Relaxed structures: ZrRuCoGa

The Ru and Co atoms of ZrRuCoGa were arranged in different patterns on the sites that they share. All patterns used one cell of 16 atoms with 8 of these sites, and the atoms and the lattice relaxed.

ZrRuCoGa (P42/mmc), relaxed in PBEsol (VASP):
{"group": "P4_2/mmc", "cell": {"a": 4.291, "c": 6.197}, "sites": [["Co", "2e", 0, 0, 0.25], ["Ga", "2d", 0, 0.5, 0.5], ["Ru", "2f", 0.5, 0.5, 0.25], ["Zr", "2c", 0, 0.5, 0]]}

ZrRuCoGa (P4/nmm), spin-polarized, relaxed in PBEsol (VASP):
{"group": "P4/nmm", "origin": 2, "cell": {"a": 4.339, "c": 6.038}, "sites": [["Co", "2a", 0.25, 0.75, 0], ["Ga", "2c", 0.25, 0.25, 0.7516], ["Ru", "2b", 0.25, 0.75, 0.5], ["Zr", "2c", 0.25, 0.25, 0.239]]}
